Relaxed structures: Y2Ni2Ga

In Y2Ni2Ga, one Ni atom in 12 was replaced by Fe or Pt. All runs used one cell of 30 atoms, in which the atoms and the lattice relaxed.

Y2Ni2Ga (Immm), relaxed in r2SCAN+rVV10:
{"group": "Immm", "cell": {"a": 4.161, "b": 5.302, "c": 8.227}, "sites": [["Ga", "2b", 0, 0.5, 0.5], ["Ni", "4g", 0, 0.2672, 0], ["Y", "4i", 0, 0, 0.2982]]}

Fe substituting for Ni in Y2Ni2Ga (Immm), 1 in 12, spin-polarized, relaxed in r2SCAN:
30
Lattice="-8.3798 0 -0.0006 -2.0953 7.9652 -4.1522 -2.0953 -7.9652 -4.1522" pbc="T T T"
Ga -10.462 0.007 -8.3
Y -6.272 -2.642 -6.654
Y -10.489 -2.663 -6.631
Y -10.436 2.657 -6.616
Y -6.323 2.66 -6.608
Y -8.379 -0.02 -5.832
Y -4.19 -0.003 -5.763
Fe -2.095 -6.553 -4.152
Ni -6.285 -6.538 -4.153
Ni -2.095 -4.147 -4.152
Ni -6.285 -4.037 -4.153
Ga -8.396 -2.668 -4.163
Ni -6.285 -1.267 -4.153
Ni -2.095 -1.24 -4.152
Ni -6.285 1.232 -4.153
Ni -2.095 1.244 -4.152
Ga -8.38 2.659 -4.156
Ni -6.285 4.082 -4.153
Ni -2.095 4.081 -4.152
Ni -6.285 6.569 -4.153
Ni -2.095 6.6 -4.152
Ga -4.175 -2.668 -4.142
Ga -4.19 2.659 -4.149
Y -8.381 -0.003 -2.542
Y -4.191 -0.02 -2.474
Y -2.081 -2.663 -1.674
Y -6.298 -2.642 -1.651
Y -6.247 2.66 -1.698
Y -2.134 2.657 -1.689
Ga -2.108 0.007 -0.005

Fe substituting for Ni in Y2Ni2Ga (Immm), 1 in 12, spin-polarized, relaxed in PBEsol:
30
Lattice="-8.2321 0 0 -2.058 7.9319 -4.1069 -2.058 -7.9319 -4.1069" pbc="T T T"
Y -10.292 -2.653 -6.553
Y -6.172 -2.647 -6.56
Y -10.28 2.635 -6.546
Y -6.184 2.635 -6.542
Y -8.234 -0.013 -5.75
Y -4.115 0.009 -5.775
Ga -8.264 -7.914 -4.107
Ga -4.084 -7.914 -4.106
Ni -6.174 -6.533 -4.107
Fe -2.058 -6.445 -4.107
Ni -2.058 -4.105 -4.107
Ni -6.174 -4.05 -4.107
Ga -8.246 -2.653 -4.107
Ga -4.102 -2.653 -4.106
Ni -6.174 -1.236 -4.107
Ni -2.058 -1.212 -4.107
Ni -6.174 1.216 -4.107
Ni -2.058 1.235 -4.107
Ga -8.227 2.646 -4.116
Ga -4.121 2.646 -4.098
Ni -2.058 4.045 -4.107
Ni -6.174 4.078 -4.107
Ni -2.058 6.495 -4.107
Ni -6.174 6.558 -4.107
Y -4.114 -0.013 -2.464
Y -8.234 0.009 -2.438
Y -2.056 -2.653 -1.661
Y -6.176 -2.647 -1.654
Y -6.164 2.635 -1.671
Y -2.069 2.635 -1.667

Pt substituting for Ni in Y2Ni2Ga (Immm), 1 in 12, relaxed in r2SCAN:
30
Lattice="-8.3953 0 -0.0001 -2.0989 8.0176 -4.1376 -2.0989 -8.0176 -4.1376" pbc="T T T"
Y -10.499 -2.68 -6.621
Y -6.292 -2.671 -6.601
Y -10.469 2.682 -6.596
Y -6.322 2.679 -6.591
Y -8.402 -0.009 -5.807
Y -4.191 -0.013 -5.779
Ni -6.297 -6.594 -4.138
Pt -2.099 -6.522 -4.138
Ni -6.297 -4.109 -4.138
Ni -2.099 -3.953 -4.138
Ga -8.38 -2.668 -4.143
Ga -4.213 -2.668 -4.132
Ni -6.297 -1.251 -4.138
Ni -2.099 -1.253 -4.138
Ni -6.297 1.236 -4.138
Ni -2.099 1.246 -4.138
Ga -8.398 2.667 -4.142
Ga -4.195 2.667 -4.133
Ni -6.297 4.082 -4.138
Ni -2.099 4.107 -4.138
Ni -6.297 6.543 -4.138
Ni -2.099 6.589 -4.138
Ga -8.342 7.97 -4.142
Ga -4.251 7.97 -4.134
Y -8.402 -0.013 -2.497
Y -4.191 -0.009 -2.468
Y -6.302 -2.671 -1.674
Y -2.094 -2.68 -1.655
Y -6.271 2.679 -1.684
Y -2.124 2.682 -1.679

Pt substituting for Ni in Y2Ni2Ga (Immm), 1 in 12, relaxed in PBEsol:
30
Lattice="-8.3129 0 -0.0003 -2.0784 7.9475 -4.1033 -2.0784 -7.9475 -4.1033" pbc="T T T"
Y -10.396 -2.657 -6.563
Y -6.23 -2.647 -6.547
Y -10.366 2.659 -6.538
Y -6.26 2.657 -6.534
Y -8.319 -0.009 -5.763
Y -4.15 -0.014 -5.73
Ni -6.235 -6.532 -4.103
Pt -2.078 -6.473 -4.103
Ni -6.235 -4.07 -4.103
Ni -2.078 -3.927 -4.103
Ga -8.298 -2.645 -4.111
Ga -4.172 -2.645 -4.096
Ni -6.235 -1.24 -4.103
Ni -2.078 -1.241 -4.103
Ni -6.235 1.225 -4.103
Ni -2.078 1.233 -4.103
Ga -8.316 2.644 -4.107
Ga -4.153 2.644 -4.1
Ni -6.235 4.045 -4.103
Ni -2.078 4.074 -4.103
Ni -6.235 6.485 -4.103
Ni -2.078 6.534 -4.103
Ga -8.26 7.901 -4.107
Ga -4.209 7.901 -4.099
Y -8.319 -0.014 -2.477
Y -4.151 -0.009 -2.444
Y -6.24 -2.647 -1.66
Y -6.209 2.657 -1.673
Y -2.103 2.659 -1.669
Y -2.073 -2.657 -1.644

Pt substituting for Ni in Y2Ni2Ga (Immm), 1 in 12, relaxed in r2SCAN+rVV10:
30
Lattice="-8.358 0 -0.0002 -2.0896 7.9857 -4.1252 -2.0896 -7.9857 -4.1252" pbc="T T T"
Y -10.452 -2.67 -6.598
Y -6.264 -2.66 -6.581
Y -10.422 2.671 -6.574
Y -6.295 2.669 -6.569
Y -8.364 -0.009 -5.791
Y -4.173 -0.013 -5.762
Ni -6.269 -6.567 -4.125
Pt -2.09 -6.496 -4.125
Ni -6.269 -4.093 -4.125
Ni -2.09 -3.94 -4.125
Ga -8.343 -2.658 -4.131
Ga -4.194 -2.658 -4.119
Ni -6.269 -1.246 -4.125
Ni -2.09 -1.245 -4.125
Ni -6.269 1.229 -4.125
Ni -2.09 1.24 -4.125
Ga -8.361 2.657 -4.129
Ga -4.177 2.657 -4.122
Ni -6.269 4.067 -4.125
Ni -2.09 4.094 -4.125
Ni -6.269 6.516 -4.125
Ni -2.09 6.562 -4.125
Ga -8.305 7.939 -4.129
Ga -4.232 7.939 -4.122
Y -8.364 -0.013 -2.488
Y -4.173 -0.009 -2.46
Y -6.274 -2.66 -1.67
Y -2.085 -2.67 -1.653
Y -6.243 2.669 -1.681
Y -2.115 2.671 -1.677
